Crystal record: PF4Br (P4/nmm)

PF4Br was built from PF4I (P4/nmm; itself made from PH4Br by substitution) by replacing I by Br.

How was it computed?
VASP relaxed the cell in PBE, with PBE PAW potentials (F, P, Br), a 520 eV cutoff, Gaussian smearing of 0.02 eV. That geometry also served for the hybrid HSE06@PBE (GPAW). A copy was also relaxed with the machine-learned potential PET-MAD-S 1.6.

Computing times, on virtual CPUs of a shared server
Method | k-points | One run
PBE (VASP) | 4×4×5 | not given
GLLB-SC (GPAW) | 4×4×5 | 60 s on 2 CPUs
HSE06@PBE (GPAW) | 2×2×3 | 71 s on 2 CPUs
PET-MAD-S 1.6 | n/a | under 1 s on 1 CPU
One run is the wall time to compute the 12-atom cell from scratch, at fixed geometry with those k-points, plus any analysis of its bands, orbitals and charges, which differs between methods.

A machine-learned potential finds that this structure, once disturbed, distorts and gains at least 189 meV per atom. The formation energy's elemental references include the Br2 molecule and orthorhombic P.

What does the calculation predict?
Property | PBE | HSE06@PBE | PET-MAD-S 1.6
Band gap (eV) | 2.12 | 3.78 | n/a
Formation energy (eV/atom) | −1.891 | n/a | −2.152
Volume per atom (Å³) | 19.40 | n/a | 18.24
Bulk modulus (GPa) | n/a | n/a | 14

In PBE the gap is direct; the valence edge is mainly Br p; the conduction edge is mainly F p and P s. Local-orbital LDA in the program SIESTA disagrees on the volume per atom, giving 14.96 Å³. GLLB-SC in the program GPAW disagrees on the band gap, giving 5.40 eV.

What is known of its stability?
At 0 K, PET-MAD-S 1.6 finds no imaginary vibration at the zone centre.

Where are the atoms?
The crystal is tetragonal (P4/nmm). Its primitive cell in fractional coordinates:
a, b, c = 6.501, 6.501, 5.507 Å; α, β, γ = 90°, 90°, 90°
F 0.1859 0 0.8356
F 0.5 0.3141 0.8356
F 0.6859 0.5 0.1644
F 0 0.1859 0.1644
F 0 0.8141 0.1644
F 0.3141 0.5 0.1644
F 0.8141 0 0.8356
F 0.5 0.6859 0.8356
P 0.5 0.5 0
P 0 0 0
Br 0.5 0 0.2979
Br 0 0.5 0.7021